Relaxed structures: CsI

Superlattices of CsI and CsBr were built with (110) interfaces. Each has n planes of I and then n of Br, and n was varied. Each stands free: its atoms and lattice relaxed, so the two kinds of layer share one in-plane lattice. The two pure crystals are given unstrained, in the same structure.

Cs2IBr (P4/mmm), 1 + 1 superlattice, relaxed in PBEsol (GPAW):
{"group": "P4/mmm", "cell": {"a": 6.211, "c": 4.401}, "sites": [["Br", "1d", 0.5, 0.5, 0.5], ["Cs", "2f", 0, 0.5, 0], ["I", "1b", 0, 0, 0.5]]}

Cs2IBr (Pmma), 4 + 4 superlattice, relaxed in PBEsol (GPAW):
{"group": "Pmma", "cell": {"a": 6.246, "b": 4.388, "c": 24.677}, "sites": [["Br", "2f", 0.25, 0.5, 0.4413], ["Br", "2f", 0.25, 0.5, 0.679], ["Cs", "2e", 0.25, 0, 0.0648], ["Cs", "2e", 0.25, 0, 0.3235], ["Cs", "2e", 0.25, 0, 0.5599], ["Cs", "2e", 0.25, 0, 0.801], ["I", "2f", 0.25, 0.5, 0.1955], ["I", "2f", 0.25, 0.5, 0.9336]]}
